Relaxed structures: In4Al2N5As

In In4Al2N5As, every As atom was replaced by P or Sb. Each began in the structure of In4Al2N5As, and the atoms and the lattice relaxed within its symmetry.

In4Al2N5As (P3m1), unstable to distortion according to a learned potential, relaxed in vdW-DF3-opt2 (Quantum ESPRESSO):
{"group": "P3m1", "cell": {"a": 3.327, "c": 19.646}, "sites": [["Al", "1a", 0, 0, 0.8401], ["Al", "1c", "2/3", "1/3", 0.9645], ["As", "1a", 0, 0, 0.2421], ["In", "1a", 0, 0, 0.1049], ["In", "1a", 0, 0, 0.5473], ["In", "1c", "2/3", "1/3", 0.3918], ["In", "1c", "2/3", "1/3", 0.7006], ["N", "1a", 0, 0, 0.6567], ["N", "1a", 0, 0, 0.9362], ["N", "1c", "2/3", "1/3", 0.0598], ["N", "1c", "2/3", "1/3", 0.5036], ["N", "1c", "2/3", "1/3", 0.8124]]}

In4Al2N5P (P3m1), relaxed in r2SCAN+rVV10 (VASP):
{"group": "P3m1", "cell": {"a": 3.467, "c": 17.316}, "sites": [["Al", "1a", 0, 0, 0.8432], ["Al", "1c", "2/3", "1/3", 0.9774], ["In", "1a", 0, 0, 0.1277], ["In", "1a", 0, 0, 0.5207], ["In", "1c", "2/3", "1/3", 0.3533], ["In", "1c", "2/3", "1/3", 0.6885], ["N", "1a", 0, 0, 0.6454], ["N", "1a", 0, 0, 0.951], ["N", "1c", "2/3", "1/3", 0.0857], ["N", "1c", "2/3", "1/3", 0.4764], ["N", "1c", "2/3", "1/3", 0.816], ["P", "1a", 0, 0, 0.2746]]}

In4Al2N5P (P3m1), relaxed in rev-vdW-DF2 (VASP):
{"group": "P3m1", "cell": {"a": 3.477, "c": 17.521}, "sites": [["Al", "1a", 0, 0, 0.843], ["Al", "1c", "2/3", "1/3", 0.9767], ["In", "1a", 0, 0, 0.1269], ["In", "1a", 0, 0, 0.5218], ["In", "1c", "2/3", "1/3", 0.3546], ["In", "1c", "2/3", "1/3", 0.6891], ["N", "1a", 0, 0, 0.6457], ["N", "1a", 0, 0, 0.9505], ["N", "1c", "2/3", "1/3", 0.0848], ["N", "1c", "2/3", "1/3", 0.4766], ["N", "1c", "2/3", "1/3", 0.8163], ["P", "1a", 0, 0, 0.274]]}

In4Al2N5P (P3m1), relaxed in vdW-DF3-opt2 (Quantum ESPRESSO):
{"group": "P3m1", "cell": {"a": 3.471, "c": 17.508}, "sites": [["Al", "1a", 0, 0, 0.8426], ["Al", "1c", "2/3", "1/3", 0.9767], ["In", "1a", 0, 0, 0.127], ["In", "1a", 0, 0, 0.5219], ["In", "1c", "2/3", "1/3", 0.3551], ["In", "1c", "2/3", "1/3", 0.6889], ["N", "1a", 0, 0, 0.6456], ["N", "1a", 0, 0, 0.9505], ["N", "1c", "2/3", "1/3", 0.0851], ["N", "1c", "2/3", "1/3", 0.4768], ["N", "1c", "2/3", "1/3", 0.8158], ["P", "1a", 0, 0, 0.2741]]}

In4Al2N5Sb (P3m1), relaxed in rev-vdW-DF2 (VASP):
{"group": "P3m1", "cell": {"a": 3.352, "c": 20.17}, "sites": [["Al", "1a", 0, 0, 0.8386], ["Al", "1c", "2/3", "1/3", 0.959], ["In", "1a", 0, 0, 0.0952], ["In", "1a", 0, 0, 0.5537], ["In", "1c", "2/3", "1/3", 0.4027], ["In", "1c", "2/3", "1/3", 0.7029], ["N", "1a", 0, 0, 0.6609], ["N", "1a", 0, 0, 0.9321], ["N", "1c", "2/3", "1/3", 0.0519], ["N", "1c", "2/3", "1/3", 0.512], ["N", "1c", "2/3", "1/3", 0.8123], ["Sb", "1a", 0, 0, 0.2387]]}

In4Al2N5Sb (P3m1), relaxed in vdW-DF3-opt2 (Quantum ESPRESSO):
{"group": "P3m1", "cell": {"a": 3.347, "c": 20.156}, "sites": [["Al", "1a", 0, 0, 0.8383], ["Al", "1c", "2/3", "1/3", 0.959], ["In", "1a", 0, 0, 0.0953], ["In", "1a", 0, 0, 0.5539], ["In", "1c", "2/3", "1/3", 0.4032], ["In", "1c", "2/3", "1/3", 0.7027], ["N", "1a", 0, 0, 0.6608], ["N", "1a", 0, 0, 0.9321], ["N", "1c", "2/3", "1/3", 0.0521], ["N", "1c", "2/3", "1/3", 0.5122], ["N", "1c", "2/3", "1/3", 0.8119], ["Sb", "1a", 0, 0, 0.2384]]}
